Crystal record: Ir4PdAuZn6 (I4/mmm)

Ir4PdAuZn6 was built from Ir2AuZn3 (P4/mmm) by replacing 50% of the Au by Pd in an ordered pattern.

The geometry is from r2SCAN (500 eV cutoff) under symmetry constraints. Values from the hybrid HSE06, PBEsol and the machine-learned potential PET-MAD-S 1.6 follow a separate relaxation.

Computing times, on virtual CPUs of a shared Intel Xeon server
Method | k-points | One run
r2SCAN | 7×7×7 | 3.6 min on 1 CPU
PBEsol | 7×7×7 | 3.6 min on 1 CPU
r2SCAN+D3(BJ)-ATM+SOC | 7×7×7 | 5.5 min on 2 CPUs
HSE06 | 7×7×7 | 2.2 min on 12 CPUs
HSEsol | 7×7×7 | 2.3 min on 12 CPUs
PET-MAD-S 1.6 | n/a | under 1 s on 1 CPU
One run is the wall time to compute the 12-atom cell from scratch, at fixed geometry with those k-points, plus any analysis of its bands, orbitals and charges, which differs between methods.

HSE06 tends to make a metal's bands too wide and its moments too large, so a GGA is often nearer to measurement. The density of states is a broadened average over interpolated bands, and can be 20% or more from the value at the Fermi level itself.

Tetragonal, I4/mmm (No. 139), with a = 4.309 Å, c = 17.949 Å
Zn 4d (0, 1/2, 1/4), 8g (0, 1/2, 0.0885)
Ir 4e (0, 0, 0.1676), 4e (0, 0, 0.3328)
Pd 2a (0, 0, 0)
Au 2b (0, 0, 1/2)

Property | Method and value
Formation energy (eV/atom) | r2SCAN gives −0.280, HSE06 gives −0.339, PBEsol gives −0.225, PET-MAD-S 1.6 gives −0.293
Volume per atom (Å³) | r2SCAN gives 13.88, HSE06 gives 14.01, PBEsol gives 13.70, PET-MAD-S 1.6 gives 13.89
Bulk modulus (GPa) | PBEsol gives 205, PET-MAD-S 1.6 gives 174
Density of states within 0.4 eV of E_F (states/eV per atom) | r2SCAN gives 0.43, HSE06 gives 0.28, PBEsol gives 0.49
Shear modulus (GPa) | PBEsol gives 78, PET-MAD-S 1.6 gives 69
Debye temperature from elasticity (K) | PBEsol gives 320, PET-MAD-S 1.6 gives 301

It has no band gap in r2SCAN. It has none in HSE06 or HSEsol either.

At 0 K, r2SCAN finds no imaginary vibration at the zone centre.